Relaxed structures: Pd3Sn4

In Pd3Sn4, every Sn atom was replaced by Si, In or Pb. Each began in the structure of Pd3Sn4, and the atoms and the lattice relaxed within its symmetry.

Pd3Sn4 (R-3m), relaxed in PBEsol (VASP):
{"group": "R-3m", "cell": {"a": 4.25, "c": 27.881}, "sites": [["Pd", "3a", 0, 0, 0], ["Pd", "6c", 0, 0, 0.0973], ["Sn", "6c", 0, 0, 0.1993], ["Sn", "6c", 0, 0, 0.3795]]}

Pd3Sn4 (R-3m), relaxed in vdW-DF2 (VASP):
{"group": "R-3m", "cell": {"a": 4.476, "c": 29.786}, "sites": [["Pd", "3a", 0, 0, 0], ["Pd", "6c", 0, 0, 0.0972], ["Sn", "6c", 0, 0, 0.1991], ["Sn", "6c", 0, 0, 0.3792]]}

Pd3Si4 (R-3m), unstable to distortion according to a learned potential, relaxed in vdW-DF2 (VASP) (doubtful: it relaxed to a cell whose proportions differ from the given one's by over 8%):
{"group": "R-3m", "cell": {"a": 3.841, "c": 29.104}, "sites": [["Pd", "3a", 0, 0, 0], ["Pd", "6c", 0, 0, 0.0954], ["Si", "6c", 0, 0, 0.1845], ["Si", "6c", 0, 0, 0.3813]]}

Pd3In4 (R-3m), relaxed in r2SCAN (VASP):
{"group": "R-3m", "cell": {"a": 4.177, "c": 29.403}, "sites": [["In", "6c", 0, 0, 0.1972], ["In", "6c", 0, 0, 0.3804], ["Pd", "3a", 0, 0, 0], ["Pd", "6c", 0, 0, 0.0955]]}

Pd3In4 (R-3m), relaxed in PBEsol (VASP):
{"group": "R-3m", "cell": {"a": 4.149, "c": 29.112}, "sites": [["In", "6c", 0, 0, 0.1972], ["In", "6c", 0, 0, 0.3804], ["Pd", "3a", 0, 0, 0], ["Pd", "6c", 0, 0, 0.0953]]}

Pd3In4 (R-3m), relaxed in vdW-DF2 (VASP):
{"group": "R-3m", "cell": {"a": 4.391, "c": 31.031}, "sites": [["In", "6c", 0, 0, 0.1995], ["In", "6c", 0, 0, 0.3792], ["Pd", "3a", 0, 0, 0], ["Pd", "6c", 0, 0, 0.0942]]}

Pd3Pb4 (R-3m), relaxed in PBEsol (VASP):
{"group": "R-3m", "cell": {"a": 4.398, "c": 28.786}, "sites": [["Pb", "6c", 0, 0, 0.2003], ["Pb", "6c", 0, 0, 0.3788], ["Pd", "3a", 0, 0, 0], ["Pd", "6c", 0, 0, 0.0952]]}

Pd3Pb4 (R-3m), relaxed in vdW-DF2 (VASP):
{"group": "R-3m", "cell": {"a": 4.673, "c": 30.525}, "sites": [["Pb", "6c", 0, 0, 0.2005], ["Pb", "6c", 0, 0, 0.3787], ["Pd", "3a", 0, 0, 0], ["Pd", "6c", 0, 0, 0.0954]]}

Pd3Pb4 (R-3m), held on the lattice of Pd3Sn4, relaxed in r2SCAN (VASP):
{"group": "R-3m", "cell": {"a": 4.277, "c": 28.105}, "sites": [["Pb", "6c", 0, 0, 0.1998], ["Pb", "6c", 0, 0, 0.3789], ["Pd", "3a", 0, 0, 0], ["Pd", "6c", 0, 0, 0.0955]]}

Pd3Pb4 (R-3m), held on the lattice of Pd3Sn4, relaxed in PBEsol (VASP):
{"group": "R-3m", "cell": {"a": 4.25, "c": 27.881}, "sites": [["Pb", "6c", 0, 0, 0.1999], ["Pb", "6c", 0, 0, 0.379], ["Pd", "3a", 0, 0, 0], ["Pd", "6c", 0, 0, 0.0955]]}

Pd3Pb4 (R-3m), held on the lattice of Pd3Sn4, relaxed in vdW-DF2 (VASP):
{"group": "R-3m", "cell": {"a": 4.476, "c": 29.786}, "sites": [["Pb", "6c", 0, 0, 0.1997], ["Pb", "6c", 0, 0, 0.3789], ["Pd", "3a", 0, 0, 0], ["Pd", "6c", 0, 0, 0.0951]]}
